Crystal record: BaSrRhGe (R3m)

This crystal was modelled from BaSrCuGe (R3m) by replacing Cu by Rh.

Structure relaxed by r2SCAN in a DFT program. Relaxed separately: PBEsol.

Computing times, on virtual CPUs of a shared AMD EPYC server
Method | k-points | One run
r2SCAN | 10×10×10 | 1.9 min on 1 CPU
PBEsol | 10×10×10 | 74 s on 1 CPU
r2SCAN+SOC | 10×10×10 | 1.9 min on 2 CPUs
HSE06 | 8×8×8 | 40 s on 8 CPUs
HISS | 8×8×8 | 60 s on 8 CPUs
One run is the wall time to compute the 4-atom cell from scratch, at fixed geometry with those k-points, plus any analysis of its bands, orbitals and charges, which differs between methods.

The plasma energy is the unscreened one, from the bands' slopes on the Fermi surface, which was sampled on a fine grid of its own, and not on the k-mesh. It is not the plasmon's energy, which is shifted by transitions between bands. Among metals that have been measured, Drude fits to optical data mostly come within 10% of such values for simple and noble metals. They are up to about 40% lower for transition metals and their compounds, and lower still for strongly correlated ones. The mean over directions is a root mean square, and can be far from the value in any one direction: here the values in the basal plane and along c differ by a factor of up to 4.5. The resistivity is only the part that phonons cause in a perfect, ordered crystal, by the Boltzmann equation with harmonic phonons and no thermal expansion. In tests, half of 74 compounds measured 1.1 to 2 times r2SCAN's value, or 1.2 to 2.1 times PBEsol's, in part from their defects. A quarter measured more, carbides often several times as much, and a few about a third less than was computed. With a mean free path under about 3 nm a real metal's resistivity begins to saturate. That is left out, and may be why PBEsol puts titanium's and vanadium's about 25% high. Vanadium's is 60% high in r2SCAN, which makes its coupling too strong. The mean over directions is the inverse of the mean conductivity, and is near a polycrystal's value.

{"space_group": "R3m (No. 160, hexagonal axes)", "abc_angstrom": [4.346, 4.346, 25.854], "angles": [90, 90, 120], "sites": [["Rh", "3a", 0, 0, 0.7526], ["Ge", "3a", 0, 0, 0.4213], ["Sr", "3a", 0, 0, 0.1658], ["Ba", "3a", 0, 0, 0.0025]]}

Method | Formation energy (eV/atom) | Volume per atom (Å³) | Resistivity from phonons at 300 K (mean over directions), in μΩ cm | Drude plasma energy (mean over directions), in eV
r2SCAN | −0.567 | 35.24 | 73.2 | 3.34
PBEsol | −0.517 | 33.76 | 97.3 | 3.11

It has no band gap in r2SCAN. It has none in HSE06 or HISS either.

At 0 K, r2SCAN finds no imaginary vibration in a supercell of 256 atoms.